Tetragonal RbLiHgSe2 from first principles

This crystal was built from RbLiMgSe2 (I-4m2) by replacing Mg by Hg.

How was it computed?
Structure relaxed by HSE06 in the program VASP. Relaxed separately: r2SCAN (VASP) and the machine-learned potential PET-OMAD-S.

Computing times, on virtual CPUs of a shared Intel Xeon server
Method | k-points | One run
HSE06 (VASP) | 5×5×5 | not given
r2SCAN (VASP) | 6×6×6 | not given
r2SCAN+D3(BJ) (GPAW) | 6×6×6 | 3.4 min on 4 CPUs
TASK (GPAW) | 6×6×6 | 3.5 min on 2 CPUs
DD-r2SCANH (VASP) | 3×3×3 | not given
PET-OMAD-S | n/a | under 1 s on 1 CPU
One run is the wall time to compute the 5-atom cell from scratch, at fixed geometry with those k-points, plus any analysis of its bands, orbitals and charges, which differs between methods. One run of DD-r2SCANH (VASP) leaves out the run for its permittivity. Semilocal runs correct the energies, forces and stresses of HSE06 (VASP) for a coarse k-mesh, and a single run's time leaves them out.

Spin-orbit coupling is left out of the properties listed below, though the crystal holds Hg.

Where are the atoms?
data_RbLiHgSe2
_symmetry_space_group_name_H-M 'I-4m2'
_symmetry_Int_Tables_number 119
_cell_length_a 4.355
_cell_length_b 4.355
_cell_length_c 14.474
_cell_angle_alpha 90
_cell_angle_beta 90
_cell_angle_gamma 90
loop_
_atom_site_label
_atom_site_fract_x
_atom_site_fract_y
_atom_site_fract_z
Li1 0 0.5 0.25
Hg1 0.5 0 0.25
Se1 0 0 0.3586
Rb1 0 0 0

What is known of its stability?
At 0 K, PBEsol in the program VASP finds no imaginary vibration at the zone centre.

What does the calculation predict?
Property | HSE06 | r2SCAN | PET-OMAD-S
Band gap (eV) | 1.60 | 1.13 | n/a
Formation energy (eV/atom) | −0.991 | −1.030 | −0.889
Volume per atom (Å³) | 27.45 | 27.19 | 26.01
Bulk modulus (GPa) | n/a | n/a | 24
Harmonic-mean electron mass (m_e) | n/a | 0.166 | n/a
Harmonic-mean hole mass (m_e) | n/a | 0.38 | n/a

In HSE06 the gap is direct; the valence edge is mainly Se p; the conduction edge is mainly Hg s, Se s and Se p. Local-orbital LDA in the program GPAW disagrees on the band gap, giving 0.56 eV. Rev-vdW-DF2 in the program Quantum ESPRESSO disagrees on the band gap, giving 0.60 eV.